Relaxed structures: ZrRh3Ge2

One point defect at a time was put into ZrRh3Ge2: Rh vacancy (11-fold site); Ge-on-Rh antisite (11-fold site); O interstitial. The perfect cell has 36 atoms. Its lattice was held, and the atoms relaxed.

A neutral Rh vacancy (11-fold site) in ZrRh3Ge2 (P63/mmc), 36-atom cell, relaxed in r2SCAN:
{"group": "P31m", "cell": {"a": 7.364, "c": 11.721}, "sites": [["Ge", "1a", 0, 0, 0.0921], ["Ge", "1a", 0, 0, 0.4027], ["Ge", "2b", "1/3", "2/3", 0.0903], ["Ge", "2b", "1/3", "2/3", 0.4102], ["Ge", "3c", 0, 0.3121, 0.9031], ["Ge", "3c", 0, 0.3341, 0.5968], ["Rh", "1a", 0, 0, 0.6182], ["Rh", "2b", "1/3", "2/3", 0.6291], ["Rh", "2b", "1/3", "2/3", 0.8775], ["Rh", "3c", 0, 0.3318, 0.3744], ["Rh", "3c", 0, 0.3319, 0.1255], ["Rh", "3c", 0, 0.6625, 0.5], ["Rh", "3c", 0, 0.6748, 0.998], ["Zr", "3c", 0, 0.6641, 0.2492], ["Zr", "3c", 0, 0.673, 0.7525]]}

A neutral Rh vacancy (11-fold site) in ZrRh3Ge2 (P63/mmc), 36-atom cell, relaxed in PBEsol:
{"group": "P31m", "cell": {"a": 7.336, "c": 11.611}, "sites": [["Ge", "1a", 0, 0, 0.5975], ["Ge", "1a", 0, 0, 0.9069], ["Ge", "2b", "1/3", "2/3", 0.5916], ["Ge", "2b", "1/3", "2/3", 0.9083], ["Ge", "3c", 0, 0.3102, 0.098], ["Ge", "3c", 0, 0.3334, 0.4021], ["Rh", "1a", 0, 0, 0.3799], ["Rh", "2b", "1/3", "2/3", 0.1236], ["Rh", "2b", "1/3", "2/3", 0.3707], ["Rh", "3c", 0, 0.3321, 0.8741], ["Rh", "3c", 0, 0.3322, 0.626], ["Rh", "3c", 0, 0.6631, 0.4998], ["Rh", "3c", 0, 0.6734, 0.0018], ["Zr", "3c", 0, 0.6648, 0.7508], ["Zr", "3c", 0, 0.6706, 0.2477]]}

A neutral Ge-on-Rh antisite (11-fold site) in ZrRh3Ge2 (P63/mmc), 36-atom cell, relaxed in r2SCAN:
{"group": "P31m", "cell": {"a": 7.364, "c": 11.721}, "sites": [["Ge", "1a", 0, 0, 0.1058], ["Ge", "1a", 0, 0, 0.4066], ["Ge", "1a", 0, 0, 0.8475], ["Ge", "2b", "1/3", "2/3", 0.0961], ["Ge", "2b", "1/3", "2/3", 0.4078], ["Ge", "3c", 0, 0.3322, 0.5904], ["Ge", "3c", 0, 0.3398, 0.9111], ["Rh", "1a", 0, 0, 0.6284], ["Rh", "2b", "1/3", "2/3", 0.6253], ["Rh", "2b", "1/3", "2/3", 0.88], ["Rh", "3c", 0, 0.3338, 0.1267], ["Rh", "3c", 0, 0.3347, 0.3747], ["Rh", "3c", 0, 0.6688, 0.5005], ["Rh", "3c", 0, 0.686, 0.9976], ["Zr", "3c", 0, 0.6548, 0.747], ["Zr", "3c", 0, 0.6671, 0.2499]]}

A neutral Ge-on-Rh antisite (11-fold site) in ZrRh3Ge2 (P63/mmc), 36-atom cell, relaxed in PBEsol:
{"group": "P31m", "cell": {"a": 7.336, "c": 11.611}, "sites": [["Ge", "1a", 0, 0, 0.1505], ["Ge", "1a", 0, 0, 0.5949], ["Ge", "1a", 0, 0, 0.8933], ["Ge", "2b", "1/3", "2/3", 0.5938], ["Ge", "2b", "1/3", "2/3", 0.9027], ["Ge", "3c", 0, 0.3324, 0.4078], ["Ge", "3c", 0, 0.3406, 0.0904], ["Rh", "1a", 0, 0, 0.3715], ["Rh", "2b", "1/3", "2/3", 0.1212], ["Rh", "2b", "1/3", "2/3", 0.3741], ["Rh", "3c", 0, 0.3338, 0.8731], ["Rh", "3c", 0, 0.3347, 0.6258], ["Rh", "3c", 0, 0.6686, 0.4995], ["Rh", "3c", 0, 0.6852, 0.0026], ["Zr", "3c", 0, 0.6562, 0.2527], ["Zr", "3c", 0, 0.6671, 0.7501]]}

A neutral O interstitial in ZrRh3Ge2 (P63/mmc), 36-atom cell, relaxed in r2SCAN:
{"group": "Amm2", "cell": {"a": 11.721, "b": 12.755, "c": 7.364}, "sites": [["Ge", "4c", 0.1728, 0, 0.3463], ["Ge", "4c", 0.3535, 0, 0.0003], ["Ge", "8f", 0.1582, 0.1694, 0.8324], ["Ge", "8f", 0.3426, 0.1667, 0.5014], ["O", "2a", 0, 0, 0.1628], ["Rh", "4c", 0.1438, 0, 0.9855], ["Rh", "4c", 0.2563, 0, 0.6642], ["Rh", "4c", 0.3808, 0, 0.3311], ["Rh", "8f", 0.1235, 0.166, 0.5017], ["Rh", "8f", 0.251, 0.1685, 0.1718], ["Rh", "8f", 0.3765, 0.1662, 0.8363], ["Zr", "2a", 0, 0, 0.6652], ["Zr", "2b", 0.5, 0, 0.6629], ["Zr", "4d", 0, 0.1631, 0.1706], ["Zr", "4e", 0.5, 0.17, 0.1696]]}

A neutral O interstitial in ZrRh3Ge2 (P63/mmc), 36-atom cell, relaxed in PBEsol:
{"group": "Amm2", "cell": {"a": 11.611, "b": 12.706, "c": 7.336}, "sites": [["Ge", "4c", 0.1464, 0, 0.3322], ["Ge", "4c", 0.3288, 0, 0.9882], ["Ge", "8f", 0.1557, 0.1666, 0.8318], ["Ge", "8f", 0.3433, 0.1692, 0.5014], ["O", "2b", 0.5, 0, 0.1628], ["Rh", "4c", 0.119, 0, 0.0013], ["Rh", "4c", 0.2447, 0, 0.6679], ["Rh", "4c", 0.3586, 0, 0.3469], ["Rh", "8f", 0.1232, 0.1662, 0.4971], ["Rh", "8f", 0.249, 0.1682, 0.1625], ["Rh", "8f", 0.3767, 0.1661, 0.8323], ["Zr", "2a", 0, 0, 0.669], ["Zr", "2b", 0.5, 0, 0.6696], ["Zr", "4d", 0, 0.1697, 0.1639], ["Zr", "4e", 0.5, 0.1639, 0.1647]]}
